Relaxed structures: MnFe6CoB4

One point defect at a time was put into MnFe6CoB4: Co-on-Fe antisite (next to 4 B, 1 Co, 7 Fe and 3 Mn); Fe vacancy (next to 4 B, 10 Fe and 1 Mn). The perfect cell has 36 atoms. Its lattice was held, and the atoms relaxed.

MnFe6CoB4 (Cmm2), spin-polarized, relaxed in r2SCAN:
{"group": "Cmm2", "cell": {"a": 4.212, "b": 7.219, "c": 7.243}, "sites": [["B", "4c", 0.25, 0.25, 0.5022], ["B", "4c", 0.25, 0.25, 0.9992], ["Co", "2a", 0, 0, 0.5818], ["Fe", "2a", 0, 0, 0.9138], ["Fe", "2b", 0, 0.5, 0.0795], ["Fe", "4e", 0, 0.1675, 0.2496], ["Fe", "4e", 0, 0.3327, 0.7519], ["Mn", "2b", 0, 0.5, 0.4191]]}

MnFe6CoB4 (Cmm2), spin-polarized, relaxed in PBEsol:
{"group": "Cmm2", "cell": {"a": 4.135, "b": 7.049, "c": 7.05}, "sites": [["B", "4c", 0.25, 0.25, 0.0012], ["B", "4c", 0.25, 0.25, 0.5002], ["Co", "2a", 0, 0, 0.5818], ["Fe", "2a", 0, 0, 0.9146], ["Fe", "2b", 0, 0.5, 0.0875], ["Fe", "4e", 0, 0.1641, 0.2503], ["Fe", "4e", 0, 0.3347, 0.7508], ["Mn", "2b", 0, 0.5, 0.4109]]}

A neutral Co-on-Fe antisite (next to 4 B, 1 Co, 7 Fe and 3 Mn) in MnFe6CoB4 (Cmm2), 36-atom cell, spin-polarized, relaxed in r2SCAN:
36
Lattice="0 7.2187 0 0 0 7.2427 6.3185 -3.6094 0" pbc="T T T"
B 3.189 -1.805 0.008
B 5.243 -1.799 0.01
B 5.287 1.81 0.01
B 1.024 5.413 0.008
Fe 0.005 0.014 0.629
Fe 4.207 0.014 0.629
Fe 2.106 3.622 0.622
Fe 4.211 -2.405 1.803
Fe 2.106 -1.203 1.791
Fe 6.314 -1.203 1.795
Fe 2.106 1.221 1.794
Fe 4.216 2.406 1.795
Fe 0.001 4.813 1.803
Co 0.004 0.001 3.033
Co 4.209 0.001 3.033
Co 2.106 3.614 3.018
B 5.271 -1.805 3.608
B 1.054 1.806 3.604
B 3.159 1.806 3.604
B 5.26 1.804 3.608
B 1.059 5.411 3.607
B 3.153 5.411 3.607
Mn 2.106 -0.002 4.215
Mn 0.007 3.607 4.211
Mn 4.205 3.607 4.211
Fe 6.313 -2.4 5.446
Fe 4.209 -1.212 5.427
Fe 4.217 1.209 5.446
Co 2.106 2.371 5.402
Fe 2.106 4.789 5.448
Fe 0.003 6.007 5.427
Fe 2.106 -0.018 6.672
Fe 6.314 -0.001 6.665
Fe 4.216 3.609 6.665
B 1.077 1.814 7.237
B 3.135 1.814 7.237

A neutral Co-on-Fe antisite (next to 4 B, 1 Co, 7 Fe and 3 Mn) in MnFe6CoB4 (Cmm2), 36-atom cell, spin-polarized, relaxed in PBEsol:
36
Lattice="0 7.0494 0 0 0 7.0495 6.2023 -3.5247 0" pbc="T T T"
Fe 4.138 0 0.603
Fe 2.067 3.53 0.604
Fe 6.199 3.525 0.603
Fe 2.067 -1.164 1.757
Fe 2.067 1.169 1.756
Fe 6.202 1.163 1.755
Fe 0 2.358 1.757
Fe 4.135 2.358 1.757
Fe 4.136 4.688 1.755
Co 6.201 -3.524 2.948
Co 4.136 0 2.948
Co 2.067 3.527 2.949
B 3.107 -1.759 3.521
B 5.169 -1.762 3.521
B 1.036 1.761 3.529
B 3.099 1.761 3.529
B 5.168 1.762 3.521
B 1.028 5.291 3.521
Mn 2.067 -0.001 4.155
Mn 0.002 3.525 4.15
Mn 4.133 3.525 4.15
Fe 6.197 -2.373 5.283
Fe 4.137 -1.156 5.284
Fe 4.141 1.152 5.283
Co 2.067 2.36 5.293
Fe 6.2 2.369 5.284
Fe 2.067 4.688 5.287
Fe 2.067 0 6.429
Fe 0.006 3.523 6.43
Fe 4.129 3.523 6.43
B 3.109 -1.759 7.043
B 5.168 -1.763 7.042
B 1.032 1.761 7.037
B 3.103 1.761 7.037
B 5.169 1.761 7.042
B 1.026 5.29 7.043

A neutral Fe vacancy (next to 4 B, 10 Fe and 1 Mn) in MnFe6CoB4 (Cmm2), 36-atom cell, spin-polarized, relaxed in r2SCAN:
{"group": "Cmm2", "cell": {"a": 7.219, "b": 12.637, "c": 7.243}, "sites": [["B", "4c", 0.25, 0.25, 0.5013], ["B", "4c", 0.25, 0.25, 0.9991], ["B", "8f", 0.2491, 0.4164, 0.5006], ["B", "8f", 0.2499, 0.4205, 0.0021], ["Co", "2a", 0, 0, 0.5818], ["Co", "4e", 0, 0.3341, 0.5837], ["Fe", "2a", 0, 0, 0.9153], ["Fe", "4d", 0.1651, 0, 0.2503], ["Fe", "4d", 0.1674, 0.5, 0.7519], ["Fe", "4e", 0, 0.169, 0.075], ["Fe", "4e", 0, 0.3425, 0.9231], ["Fe", "8f", 0.1671, 0.1668, 0.7529], ["Fe", "8f", 0.1673, 0.3337, 0.2477], ["Mn", "2b", 0, 0.5, 0.4], ["Mn", "4e", 0, 0.1671, 0.4167]]}

A neutral Fe vacancy (next to 4 B, 10 Fe and 1 Mn) in MnFe6CoB4 (Cmm2), 36-atom cell, spin-polarized, relaxed in PBEsol:
{"group": "Cmm2", "cell": {"a": 7.049, "b": 12.405, "c": 7.05}, "sites": [["B", "4c", 0.25, 0.25, 0.0001], ["B", "4c", 0.25, 0.25, 0.5011], ["B", "8f", 0.2484, 0.42, 0.0051], ["B", "8f", 0.2497, 0.4167, 0.4985], ["Co", "2a", 0, 0, 0.5811], ["Co", "4e", 0, 0.3349, 0.5835], ["Fe", "2a", 0, 0, 0.9137], ["Fe", "4d", 0.1629, 0.5, 0.754], ["Fe", "4d", 0.1629, 0, 0.2497], ["Fe", "4e", 0, 0.1669, 0.086], ["Fe", "4e", 0, 0.3392, 0.9204], ["Fe", "8f", 0.1644, 0.3331, 0.2485], ["Fe", "8f", 0.1663, 0.1662, 0.7517], ["Mn", "2b", 0, 0.5, 0.3913], ["Mn", "4e", 0, 0.1675, 0.4107]]}
